Relaxed structures: LaRhPF

One point defect at a time was put into LaRhPF: F vacancy; P-on-Rh antisite; La-on-Rh antisite. The perfect cell has 32 atoms. Its lattice was held, and the atoms relaxed.

A neutral F vacancy in LaRhPF (P4/nmm), 32-atom cell, relaxed in r2SCAN:
{"group": "I-4m2", "cell": {"a": 7.848, "c": 17.537}, "sites": [["F", "2b", 0, 0, 0.5], ["F", "4f", 0, 0.5, 0.0003], ["F", "8g", 0.2433, 0.2433, 0], ["La", "8i", 0, 0.2512, 0.5947], ["La", "8i", 0, 0.2588, 0.098], ["P", "8i", 0, 0.2471, 0.3269], ["P", "8i", 0, 0.2488, 0.8285], ["Rh", "2c", 0, 0.5, 0.25], ["Rh", "2d", 0, 0.5, 0.75], ["Rh", "4e", 0, 0, 0.2502], ["Rh", "8h", 0.2493, 0.2507, 0.75]]}

A neutral F vacancy in LaRhPF (P4/nmm), 32-atom cell, relaxed in PBEsol:
{"group": "I-4m2", "cell": {"a": 7.782, "c": 17.352}, "sites": [["F", "2c", 0, 0.5, 0.25], ["F", "4e", 0, 0, 0.2497], ["F", "8h", 0.243, 0.257, 0.75], ["La", "8i", 0, 0.2416, 0.8478], ["La", "8i", 0, 0.249, 0.3448], ["P", "8i", 0, 0.251, 0.5792], ["P", "8i", 0, 0.253, 0.0778], ["Rh", "2a", 0, 0, 0], ["Rh", "2b", 0, 0, 0.5], ["Rh", "4f", 0, 0.5, 0.5003], ["Rh", "8g", 0.2494, 0.2494, 0.5]]}

A neutral P-on-Rh antisite in LaRhPF (P4/nmm), 32-atom cell, relaxed in r2SCAN:
{"group": "I-4m2", "cell": {"a": 7.848, "c": 17.537}, "sites": [["F", "2c", 0, 0.5, 0.25], ["F", "2d", 0, 0.5, 0.75], ["F", "4e", 0, 0, 0.2505], ["F", "8h", 0.2493, 0.2507, 0.25], ["La", "8i", 0, 0.2486, 0.3451], ["La", "8i", 0, 0.2499, 0.8443], ["P", "2b", 0, 0, 0.5], ["P", "8i", 0, 0.2465, 0.0746], ["P", "8i", 0, 0.261, 0.583], ["Rh", "2a", 0, 0, 0], ["Rh", "4f", 0, 0.5, 0.0056], ["Rh", "8g", 0.2458, 0.2458, 0.5]]}

A neutral P-on-Rh antisite in LaRhPF (P4/nmm), 32-atom cell, relaxed in PBEsol:
{"group": "I-4m2", "cell": {"a": 7.782, "c": 17.352}, "sites": [["F", "2c", 0, 0.5, 0.25], ["F", "2d", 0, 0.5, 0.75], ["F", "4e", 0, 0, 0.2492], ["F", "8h", 0.2495, 0.2505, 0.75], ["La", "8i", 0, 0.2488, 0.8452], ["La", "8i", 0, 0.2494, 0.3443], ["P", "2a", 0, 0, 0], ["P", "8i", 0, 0.2467, 0.5758], ["P", "8i", 0, 0.2608, 0.0832], ["Rh", "2b", 0, 0, 0.5], ["Rh", "4f", 0, 0.5, 0.5046], ["Rh", "8g", 0.2457, 0.2457, 0]]}

A neutral La-on-Rh antisite in LaRhPF (P4/nmm), 32-atom cell, relaxed in r2SCAN:
{"group": "I-4m2", "cell": {"a": 7.848, "c": 17.537}, "sites": [["F", "2c", 0, 0.5, 0.25], ["F", "2d", 0, 0.5, 0.75], ["F", "4e", 0, 0, 0.2496], ["F", "8h", 0.245, 0.255, 0.75], ["La", "2a", 0, 0, 0], ["La", "8i", 0, 0.2465, 0.3424], ["La", "8i", 0, 0.2516, 0.8422], ["P", "8i", 0, 0.2476, 0.5746], ["P", "8i", 0, 0.277, 0.0921], ["Rh", "2b", 0, 0, 0.5], ["Rh", "4f", 0, 0.5, 0.5056], ["Rh", "8g", 0.2457, 0.2457, 0.5]]}

A neutral La-on-Rh antisite in LaRhPF (P4/nmm), 32-atom cell, relaxed in PBEsol:
{"group": "I-4m2", "cell": {"a": 7.782, "c": 17.352}, "sites": [["F", "2c", 0, 0.5, 0.25], ["F", "2d", 0, 0.5, 0.75], ["F", "4e", 0, 0, 0.2492], ["F", "8h", 0.2454, 0.2546, 0.75], ["La", "2a", 0, 0, 0], ["La", "8i", 0, 0.2457, 0.3426], ["La", "8i", 0, 0.2512, 0.8425], ["P", "8i", 0, 0.2475, 0.576], ["P", "8i", 0, 0.2778, 0.0918], ["Rh", "2b", 0, 0, 0.5], ["Rh", "4f", 0, 0.5, 0.5049], ["Rh", "8g", 0.2464, 0.2464, 0.5]]}
